Relaxed structures: CaAg2Sn2

In CaAg2Sn2, every Ag atom was replaced by Mn, Cu, Zn or Pd. Each began in the structure of CaAg2Sn2, and the atoms and the lattice relaxed within its symmetry.

CaMn2Sn2 (I4/mmm), spin-polarized, not the ground state, relaxed in PBEsol (GPAW):
{"group": "I4/mmm", "cell": {"a": 4.145, "c": 12.006}, "sites": [["Ca", "2a", 0, 0, 0], ["Mn", "4d", 0, 0.5, 0.25], ["Sn", "4e", 0, 0, 0.3787]]}

CaCu2Sn2 (I4/mmm), unstable to distortion according to a learned potential, relaxed in PBEsol (GPAW):
{"group": "I4/mmm", "cell": {"a": 4.365, "c": 10.969}, "sites": [["Ca", "2a", 0, 0, 0], ["Cu", "4d", 0, 0.5, 0.25], ["Sn", "4e", 0, 0, 0.372]]}

CaZn2Sn2 (I4/mmm), unstable to distortion according to a learned potential, relaxed in PBEsol (GPAW):
{"group": "I4/mmm", "cell": {"a": 4.519, "c": 11.368}, "sites": [["Ca", "2a", 0, 0, 0], ["Sn", "4e", 0, 0, 0.3774], ["Zn", "4d", 0, 0.5, 0.25]]}

CaMn2Sn2 (Fmmm), held on the lattice of CaAg2Sn2, spin-polarized, relaxed in PBEsol (GPAW):
{"group": "Fmmm", "cell": {"a": 6.359, "b": 6.36, "c": 11.745}, "sites": [["Ca", "4a", 0, 0, 0], ["Mn", "8f", 0.25, 0.25, 0.25], ["Sn", "8i", 0, 0, 0.3731]]}
